Crystal record: SnHgSe2 (P3m1)

SnHgSe2 was built from SnZnTe2 (P3m1; itself made from GaSe by substitution) by replacing Te by Se, then replacing Zn by Hg.

VASP relaxed the cell in r2SCAN+rVV10, with PBE PAW potentials (Se, Sn_d, Hg), a 450 eV cutoff, Gaussian smearing of 0.02 eV. That geometry also served for the hybrid HSE06 (VASP) and the hybrid PBEsol0 (VASP).

Computing times, on virtual CPUs of a shared Intel Xeon server
Method | k-points | One run
r2SCAN+rVV10 (VASP) | 7×7×2 | 5.3 min on 2 CPUs
mBEEF (VASP) | 7×7×2 | 7.1 min on 1 CPU
r2SCAN (VASP) | 7×7×2 | 20 min on 1 CPU
PBEsol0 (VASP) | 4×4×1 | 4 min on 2 CPUs
HSE06 (VASP) | 4×4×1 | 4.8 min on 2 CPUs
One run is the wall time to compute the 8-atom cell from scratch, at fixed geometry with those k-points, plus any analysis of its bands, orbitals and charges, which differs between methods. Semilocal runs correct the energies, forces and stresses of HSE06 (VASP) for a coarse k-mesh, and a single run's time leaves them out.

A machine-learned potential finds that this structure, once disturbed, distorts and gains at least 56 meV per atom. Spin-orbit coupling is left out of the properties listed below, though the crystal holds Hg. PBEsol0 is a global hybrid on PBEsol. The HSE06 k-mesh is coarse, which can put its gap about 0.1 eV off.

Band gap (eV): r2SCAN+rVV10 gives 0.00, HSE06 gives 0.37, PBEsol0 gives 0.96
Formation energy (eV/atom): r2SCAN+rVV10 gives −0.185
Volume per atom (Å³): r2SCAN+rVV10 gives 30.82
Harmonic-mean electron mass (m_e): HSE06 gives 0.076
Harmonic-mean hole mass (m_e): HSE06 gives 0.13

It has no band gap in r2SCAN+rVV10.

The crystal is trigonal (P3m1). Its primitive cell in POSCAR format:
SnHgSe2
1.0
4.2313 0 0
-2.1157 3.6644 0
0 0 15.902
Hg Sn Se
2 2 4
Direct
0 0 0.8932
0.6667 0.3333 0.6065
0 0 0.0746
0.6667 0.3333 0.4252
0.6667 0.3333 0.8418
0.6667 0.3333 0.1585
0.3333 0.6667 0.6587
0.3333 0.6667 0.3414